Computed properties of ZrW5N6 (P-3m1)

ZrW5N6 was derived from ZrTi5N6 (P-3m1; itself made from TiN by substitution) by replacing Ti by W.

Method
The geometry is from r2SCAN (our DFT code, 500 eV cutoff) under symmetry constraints. Single-point runs followed with the hybrid HSE06 (our DFT code). Values from PBEsol (our DFT code) and the machine-learned potential PET-OMAD-S follow a separate relaxation.

Computing times, on virtual CPUs of a shared Intel Xeon server
Method | k-points | One run
r2SCAN (our DFT code) | 12×12×2 | 67 s on 1 CPU
r2SCAN (VASP) | 12×12×2 | not given
PBEsol (our DFT code) | 12×12×2 | 40 s on 1 CPU
LAK (VASP) | 12×12×2 | not given
MN15-L (VASP) | 12×12×2 | not given
HSE06 (our DFT code) | 11×11×2 | 66 s on 4 CPUs
PET-OMAD-S | n/a | under 1 s on 1 CPU
One run is the wall time to compute the 12-atom cell from scratch, at fixed geometry with those k-points, plus any analysis of its bands, orbitals and charges, which differs between methods.

A machine-learned potential finds that this structure, once disturbed, distorts and gains at least 240 meV per atom. HSE06 tends to make a metal's bands too wide and its moments too large, so a GGA is often nearer to measurement. The density of states is a broadened average over interpolated bands, and can be 20% or more from the value at the Fermi level itself.

Structure
The crystal is trigonal (P-3m1). Its primitive cell in POSCAR format:
ZrW5N6
1.0
3.2606 0 0
-1.6303 2.8238 0
0 0 13.6823
N W Zr
6 5 1
Direct
0.6667 0.3333 0.0809
0 0 0.2334
0.3333 0.6667 0.402
0.6667 0.3333 0.598
0 0 0.7666
0.3333 0.6667 0.9191
0 0 0
0.3333 0.6667 0.1709
0.6667 0.3333 0.3218
0.3333 0.6667 0.6782
0.6667 0.3333 0.8291
0 0 0.5

Properties
Method | Formation energy (eV/atom) | Volume per atom (Å³) | Density of states within 0.4 eV of E_F (states/eV per atom)
r2SCAN | −0.143 | 10.50 | 0.53
HSE06 | n/a | n/a | 0.41
PBEsol | −0.267 | 10.29 | 0.58
PET-OMAD-S | −0.278 | 10.30 | n/a

It has no band gap in r2SCAN, and the states at the Fermi level are mainly W d. It has none in HSE06 either.

Stability
At 0 K, PBEsol finds it unstable against strain.